Relaxed structures: HfZr2TiO8

A uniaxial stress strained HfZr2TiO8 along [001]. Positive strain is tensile. Indices refer to the conventional cell of the ordered crystal (C222). On the tetragonal axes of the simpler crystal in which Ti and Hf aren't told apart, [001] is of the type <110>. The atoms and the rest of the lattice relaxed, so that the only stress is the imposed one.

HfZr2TiO8 (C222), -1.6% uniaxial strain along [001], relaxed in PBEsol:
{"group": "C222", "cell": {"a": 5.604, "b": 10.449, "c": 5.476}, "sites": [["Hf", "2c", 0, 0.5, 0.5], ["O", "4g", 0, 0.1936, 0], ["O", "4h", 0, 0.3005, 0.5], ["O", "8l", 0.243, 0.0425, 0.2417], ["Ti", "2a", 0, 0, 0], ["Zr", "4k", 0.25, 0.25, 0.245]]}

HfZr2TiO8 (C222), -1.6% uniaxial strain along [001], relaxed in r2SCAN:
{"group": "C222", "cell": {"a": 5.621, "b": 10.48, "c": 5.492}, "sites": [["Hf", "2c", 0, 0.5, 0.5], ["O", "4g", 0, 0.1936, 0], ["O", "4h", 0, 0.3008, 0.5], ["O", "8l", 0.243, 0.0422, 0.2417], ["Ti", "2a", 0, 0, 0], ["Zr", "4k", 0.25, 0.25, 0.245]]}

HfZr2TiO8 (C222), -0.8% uniaxial strain along [001], relaxed in PBEsol:
{"group": "C222", "cell": {"a": 5.581, "b": 10.42, "c": 5.52}, "sites": [["Hf", "2c", 0, 0.5, 0.5], ["O", "4g", 0, 0.1939, 0], ["O", "4h", 0, 0.3001, 0.5], ["O", "8l", 0.2432, 0.0421, 0.2416], ["Ti", "2a", 0, 0, 0], ["Zr", "4k", 0.25, 0.25, 0.245]]}

HfZr2TiO8 (C222), -0.8% uniaxial strain along [001], relaxed in r2SCAN:
{"group": "C222", "cell": {"a": 5.598, "b": 10.452, "c": 5.537}, "sites": [["Hf", "2c", 0, 0.5, 0.5], ["O", "4g", 0, 0.1938, 0], ["O", "4h", 0, 0.3004, 0.5], ["O", "8l", 0.2432, 0.0419, 0.2416], ["Ti", "2a", 0, 0, 0], ["Zr", "4k", 0.25, 0.25, 0.245]]}

HfZr2TiO8 (C222), +0.8% uniaxial strain along [001], relaxed in PBEsol:
{"group": "C222", "cell": {"a": 5.535, "b": 10.366, "c": 5.609}, "sites": [["Hf", "2c", 0, 0.5, 0.5], ["O", "4g", 0, 0.1944, 0], ["O", "4h", 0, 0.2993, 0.5], ["O", "8l", 0.2436, 0.0415, 0.2414], ["Ti", "2a", 0, 0, 0], ["Zr", "4k", 0.25, 0.25, 0.245]]}

HfZr2TiO8 (C222), +0.8% uniaxial strain along [001], relaxed in r2SCAN:
{"group": "C222", "cell": {"a": 5.552, "b": 10.399, "c": 5.626}, "sites": [["Hf", "2c", 0, 0.5, 0.5], ["O", "4g", 0, 0.1943, 0], ["O", "4h", 0, 0.2996, 0.5], ["O", "8l", 0.2436, 0.0413, 0.2414], ["Ti", "2a", 0, 0, 0], ["Zr", "4k", 0.25, 0.25, 0.245]]}

HfZr2TiO8 (C222), +1.6% uniaxial strain along [001], relaxed in PBEsol:
{"group": "C222", "cell": {"a": 5.512, "b": 10.339, "c": 5.654}, "sites": [["Hf", "2c", 0, 0.5, 0.5], ["O", "4g", 0, 0.1946, 0], ["O", "4h", 0, 0.2989, 0.5], ["O", "8l", 0.2438, 0.0412, 0.2413], ["Ti", "2a", 0, 0, 0], ["Zr", "4k", 0.25, 0.25, 0.245]]}

HfZr2TiO8 (C222), +1.6% uniaxial strain along [001], relaxed in r2SCAN:
{"group": "C222", "cell": {"a": 5.529, "b": 10.373, "c": 5.671}, "sites": [["Hf", "2c", 0, 0.5, 0.5], ["O", "4g", 0, 0.1945, 0], ["O", "4h", 0, 0.2992, 0.5], ["O", "8l", 0.2438, 0.041, 0.2414], ["Ti", "2a", 0, 0, 0], ["Zr", "4k", 0.25, 0.25, 0.245]]}

HfZr2TiO8 (C222), +1.6% uniaxial strain along [001], other dimensions held, relaxed in PBEsol:
{"group": "C222", "cell": {"a": 5.558, "b": 10.393, "c": 5.654}, "sites": [["Hf", "2c", 0, 0.5, 0.5], ["O", "4g", 0, 0.1943, 0], ["O", "4h", 0, 0.2994, 0.5], ["O", "8l", 0.2437, 0.0417, 0.2414], ["Ti", "2a", 0, 0, 0], ["Zr", "4k", 0.25, 0.25, 0.245]]}

HfZr2TiO8 (C222), +1.6% uniaxial strain along [001], other dimensions held, relaxed in r2SCAN:
{"group": "C222", "cell": {"a": 5.575, "b": 10.426, "c": 5.671}, "sites": [["Hf", "2c", 0, 0.5, 0.5], ["O", "4g", 0, 0.1943, 0], ["O", "4h", 0, 0.2997, 0.5], ["O", "8l", 0.2438, 0.0415, 0.2415], ["Ti", "2a", 0, 0, 0], ["Zr", "4k", 0.25, 0.25, 0.245]]}
